Relaxed structures: Y2InP

Films of Y2InP with (11-20) faces were cut to different thicknesses. Each has the bulk's composition, and bare surfaces. Indices refer to the conventional cell of the ordered crystal (R-3m). The in-plane lattice was held at the bulk's, and all atoms relaxed.

Y2InP (R-3m), relaxed in PBEsol:
{"group": "R-3m", "cell": {"a": 3.855, "c": 23.565}, "sites": [["In", "3a", 0, 0, 0], ["P", "3b", 0, 0, 0.5], ["Y", "6c", 0, 0, 0.2342]]}

Y2InP (R-3m), relaxed in r2SCAN+SOC:
{"group": "R-3m", "cell": {"a": 3.918, "c": 23.745}, "sites": [["In", "3a", 0, 0, 0], ["P", "3b", 0, 0, 0.5], ["Y", "6c", 0, 0, 0.2344]]}

The (11-20) surface of Y2InP (R-3m), 3.9 Å film, relaxed in r2SCAN:
8
Lattice="8.2379 -0.0155 0 -1.8507 6.5282 0 0 0 14.9275" pbc="T T F"
P 4.119 -0.008 6.557
In -0.925 3.264 6.553
Y 1.922 1.603 6.689
Y 4.465 4.909 6.689
Y 5.391 1.645 8.239
Y 0.996 4.868 8.239
In 0 0 8.375
P 3.194 3.256 8.37

The (11-20) surface of Y2InP (R-3m), 3.9 Å film, relaxed in PBEsol:
8
Lattice="8.1641 0.0012 0 -1.821 6.4234 0 0 0 14.9275" pbc="T T F"
P 4.082 0.001 6.519
Y 1.936 1.642 6.659
In -0.911 3.212 6.682
Y 4.407 4.783 6.659
In 0 0 8.245
Y 5.317 1.571 8.269
Y 1.026 4.853 8.269
P 3.172 3.212 8.409

The (11-20) surface of Y2InP (R-3m), 3.9 Å film, relaxed in r2SCAN+SOC:
8
Lattice="8.2317 -0.0176 0 -1.851 6.529 0 0 0 14.9275" pbc="T T F"
In -0.925 3.265 6.533
P 4.116 -0.009 6.562
Y 1.915 1.596 6.693
Y 4.466 4.915 6.693
Y 5.391 1.651 8.235
Y 0.99 4.861 8.235
In 0 0 8.395
P 3.19 3.256 8.366

The (11-20) surface of Y2InP (R-3m), 5.8 Å film, relaxed in r2SCAN:
12
Lattice="8.2379 -0.0155 0 -1.8507 6.5282 0 0 0 16.8551" pbc="T T F"
P 4.119 -0.008 6.346
Y 1.939 1.602 6.615
Y 4.449 4.91 6.615
In -0.925 3.264 6.752
In 0 0 8.428
Y 5.257 1.43 8.428
P 3.194 3.256 8.428
Y 1.13 5.083 8.428
In -0.925 3.264 10.103
Y 1.939 1.602 10.24
Y 4.449 4.91 10.24
P 4.119 -0.008 10.509

The (11-20) surface of Y2InP (R-3m), 5.8 Å film, relaxed in PBEsol:
12
Lattice="8.1641 0.0012 0 -1.821 6.4234 0 0 0 16.8551" pbc="T T F"
P 4.082 0.001 6.345
Y 1.936 1.6 6.636
Y 4.407 4.825 6.636
In -0.911 3.212 6.816
In 0 0 8.428
Y 5.205 1.392 8.428
P 3.172 3.212 8.428
Y 1.138 5.033 8.428
In -0.911 3.212 10.039
Y 1.936 1.6 10.219
Y 4.407 4.825 10.219
P 4.082 0.001 10.51

The (11-20) surface of Y2InP (R-3m), 5.8 Å film, relaxed in r2SCAN+SOC:
12
Lattice="8.2317 -0.0176 0 -1.851 6.529 0 0 0 16.8551" pbc="T T F"
P 4.116 -0.009 6.345
Y 1.935 1.601 6.616
Y 4.445 4.911 6.616
In -0.925 3.265 6.753
In 0 0 8.428
Y 5.254 1.429 8.428
P 3.19 3.256 8.428
Y 1.127 5.083 8.428
In -0.925 3.265 10.102
Y 1.935 1.601 10.239
Y 4.445 4.911 10.239
P 4.116 -0.009 10.51

The (11-20) surface of Y2InP (R-3m), 7.7 Å film, relaxed in r2SCAN:
16
Lattice="8.2379 -0.0155 0 -1.8507 6.5282 0 0 0 18.7826" pbc="T T F"
P 4.119 -0.008 6.312
Y 1.876 1.542 6.66
Y 4.511 4.971 6.66
In -0.925 3.264 6.914
P 3.194 3.256 8.301
Y 5.259 1.432 8.359
Y 1.128 5.081 8.359
In 0 0 8.64
In -0.925 3.264 10.142
Y 2.054 1.817 10.423
Y 4.334 4.696 10.423
P 4.119 -0.008 10.481
In 0 0 11.868
Y 5.437 1.706 12.123
Y 0.951 4.806 12.123
P 3.194 3.256 12.47

The (11-20) surface of Y2InP (R-3m), 7.7 Å film, relaxed in PBEsol:
16
Lattice="8.1641 0.0012 0 -1.821 6.4234 0 0 0 18.7826" pbc="T T F"
P 4.082 0.001 6.336
Y 1.873 1.519 6.674
Y 4.47 4.905 6.674
In -0.911 3.212 7.001
P 3.172 3.212 8.29
Y 5.206 1.398 8.405
Y 1.137 5.027 8.405
In 0 0 8.629
In -0.911 3.212 10.154
Y 2.047 1.815 10.378
Y 4.296 4.61 10.378
P 4.082 0.001 10.492
In 0 0 11.782
Y 5.38 1.694 12.108
Y 0.963 4.731 12.108
P 3.172 3.212 12.446

The (11-20) surface of Y2InP (R-3m), 7.7 Å film, relaxed in r2SCAN+SOC:
16
Lattice="8.2317 -0.0176 0 -1.851 6.529 0 0 0 18.7826" pbc="T T F"
P 4.116 -0.009 6.313
Y 1.872 1.541 6.659
Y 4.508 4.97 6.659
In -0.925 3.265 6.913
P 3.19 3.256 8.301
Y 5.256 1.431 8.359
Y 1.125 5.081 8.359
In 0 0 8.642
In -0.925 3.265 10.141
Y 2.051 1.816 10.423
Y 4.33 4.695 10.423
P 4.116 -0.009 10.482
In 0 0 11.869
Y 5.434 1.706 12.123
Y 0.947 4.806 12.123
P 3.19 3.256 12.47
